Relaxed structures: MgY2Se4

In MgY2Se4, every Y atom was replaced by Sc, Cr, In or Lu. Each began in the structure of MgY2Se4, and the atoms and the lattice relaxed within its symmetry.

MgSc2Se4 (Fd-3m), relaxed in PBE (GPAW):
{"group": "Fd-3m", "origin": 2, "cell": {"a": 11.224}, "sites": [["Mg", "8a", 0.125, 0.125, 0.125], ["Sc", "16d", 0, 0, 0.5], ["Se", "32e", 0.0079, 0.0079, 0.7421]]}

MgIn2Se4 (Fd-3m), relaxed in PBE (GPAW):
{"group": "Fd-3m", "origin": 2, "cell": {"a": 11.435}, "sites": [["In", "16d", 0, 0, 0.5], ["Mg", "8a", 0.125, 0.125, 0.125], ["Se", "32e", 0.0073, 0.0073, 0.7427]]}

MgLu2Se4 (Fd-3m), relaxed in PBE (GPAW):
{"group": "Fd-3m", "origin": 2, "cell": {"a": 11.527}, "sites": [["Lu", "16d", 0, 0, 0.5], ["Mg", "8a", 0.125, 0.125, 0.125], ["Se", "32e", 0.0056, 0.0056, 0.7444]]}

MgSc2Se4 (Fd-3m), held on the lattice of MgY2Se4, relaxed in PBE (GPAW):
{"group": "Fd-3m", "origin": 2, "cell": {"a": 11.673}, "sites": [["Mg", "8a", 0.125, 0.125, 0.125], ["Sc", "16d", 0, 0, 0.5], ["Se", "32e", 0.0099, 0.0099, 0.7401]]}
